Relaxed structures: MgO

Biaxial strain was applied to MgO in the (0001) plane. Positive strain is tensile. The atoms and the rest of the lattice relaxed, so that the only stress is the imposed one.

MgO (R-3m), +0.5% biaxial strain in the (0001) plane, relaxed in PBEsol (VASP):
{"group": "R-3m", "cell": {"a": 2.979, "c": 59.232}, "sites": [["Mg", "3a", 0, 0, 0], ["Mg", "3b", 0, 0, 0.5], ["Mg", "6c", 0, 0, 0.0846], ["Mg", "6c", 0, 0, 0.2077], ["Mg", "6c", 0, 0, 0.3756], ["O", "6c", 0, 0, 0.1462], ["O", "6c", 0, 0, 0.2692], ["O", "6c", 0, 0, 0.3129], ["O", "6c", 0, 0, 0.4385]]}

MgO (R-3m), +1% biaxial strain in the (0001) plane, relaxed in PBEsol (VASP):
{"group": "R-3m", "cell": {"a": 2.994, "c": 59.152}, "sites": [["Mg", "3a", 0, 0, 0], ["Mg", "3b", 0, 0, 0.5], ["Mg", "6c", 0, 0, 0.0847], ["Mg", "6c", 0, 0, 0.2077], ["Mg", "6c", 0, 0, 0.3757], ["O", "6c", 0, 0, 0.1462], ["O", "6c", 0, 0, 0.2691], ["O", "6c", 0, 0, 0.3129], ["O", "6c", 0, 0, 0.4385]]}

MgO (R-3m), +1.5% biaxial strain in the (0001) plane, relaxed in PBEsol (VASP):
{"group": "R-3m", "cell": {"a": 3.009, "c": 59.073}, "sites": [["Mg", "3a", 0, 0, 0], ["Mg", "3b", 0, 0, 0.5], ["Mg", "6c", 0, 0, 0.0847], ["Mg", "6c", 0, 0, 0.2076], ["Mg", "6c", 0, 0, 0.3757], ["O", "6c", 0, 0, 0.1462], ["O", "6c", 0, 0, 0.269], ["O", "6c", 0, 0, 0.3129], ["O", "6c", 0, 0, 0.4385]]}

MgO (R-3m), +1.5% biaxial strain in the (0001) plane, other dimensions held, relaxed in PBEsol (VASP):
{"group": "R-3m", "cell": {"a": 3.009, "c": 59.311}, "sites": [["Mg", "3a", 0, 0, 0], ["Mg", "3b", 0, 0, 0.5], ["Mg", "6c", 0, 0, 0.0847], ["Mg", "6c", 0, 0, 0.2077], ["Mg", "6c", 0, 0, 0.3757], ["O", "6c", 0, 0, 0.1462], ["O", "6c", 0, 0, 0.2691], ["O", "6c", 0, 0, 0.3129], ["O", "6c", 0, 0, 0.4385]]}
